Relaxed structures: In2GaN3

In In2GaN3, every In atom was replaced by Al, Sc or Y. Each began in the structure of In2GaN3, and the atoms and the lattice relaxed within its symmetry.

Al2GaN3 (P3m1), relaxed in PBEsol (VASP):
{"group": "P3m1", "cell": {"a": 3.136, "c": 15.167}, "sites": [["Al", "1a", 0, 0, 0.1681], ["Al", "1a", 0, 0, 0.496], ["Al", "1c", "2/3", "1/3", 0.0044], ["Al", "1c", "2/3", "1/3", 0.332], ["Ga", "1a", 0, 0, 0.8357], ["Ga", "1c", "2/3", "1/3", 0.6636], ["N", "1a", 0, 0, 0.0429], ["N", "1a", 0, 0, 0.3707], ["N", "1a", 0, 0, 0.7065], ["N", "1c", "2/3", "1/3", 0.2068], ["N", "1c", "2/3", "1/3", 0.5341], ["N", "1c", "2/3", "1/3", 0.879]]}

Sc2GaN3 (P3m1), relaxed in PBEsol (VASP):
{"group": "P3m1", "cell": {"a": 3.408, "c": 15.742}, "sites": [["Ga", "1a", 0, 0, 0.8271], ["Ga", "1c", "2/3", "1/3", 0.6697], ["N", "1a", 0, 0, 0.0352], ["N", "1a", 0, 0, 0.3778], ["N", "1a", 0, 0, 0.7019], ["N", "1c", "2/3", "1/3", 0.2066], ["N", "1c", "2/3", "1/3", 0.5462], ["N", "1c", "2/3", "1/3", 0.8603], ["Sc", "1a", 0, 0, 0.1685], ["Sc", "1a", 0, 0, 0.5111], ["Sc", "1c", "2/3", "1/3", 0.3398], ["Sc", "1c", "2/3", "1/3", 0.9957]]}

Y2GaN3 (P3m1), relaxed in PBEsol (VASP):
{"group": "P3m1", "cell": {"a": 3.607, "c": 16.666}, "sites": [["Ga", "1a", 0, 0, 0.8173], ["Ga", "1c", "2/3", "1/3", 0.6763], ["N", "1a", 0, 0, 0.0278], ["N", "1a", 0, 0, 0.3875], ["N", "1a", 0, 0, 0.7016], ["N", "1c", "2/3", "1/3", 0.2077], ["N", "1c", "2/3", "1/3", 0.5613], ["N", "1c", "2/3", "1/3", 0.8453], ["Y", "1a", 0, 0, 0.1642], ["Y", "1a", 0, 0, 0.524], ["Y", "1c", "2/3", "1/3", 0.3441], ["Y", "1c", "2/3", "1/3", 0.9831]]}

Y2GaN3 (P3m1), held on the lattice of In2GaN3, relaxed in PBEsol (VASP):
{"group": "P3m1", "cell": {"a": 3.417, "c": 16.749}, "sites": [["Ga", "1a", 0, 0, 0.8178], ["Ga", "1c", "2/3", "1/3", 0.6776], ["N", "1a", 0, 0, 0.0287], ["N", "1a", 0, 0, 0.3894], ["N", "1a", 0, 0, 0.7044], ["N", "1c", "2/3", "1/3", 0.209], ["N", "1c", "2/3", "1/3", 0.5656], ["N", "1c", "2/3", "1/3", 0.8463], ["Y", "1a", 0, 0, 0.1602], ["Y", "1a", 0, 0, 0.5211], ["Y", "1c", "2/3", "1/3", 0.3406], ["Y", "1c", "2/3", "1/3", 0.9793]]}
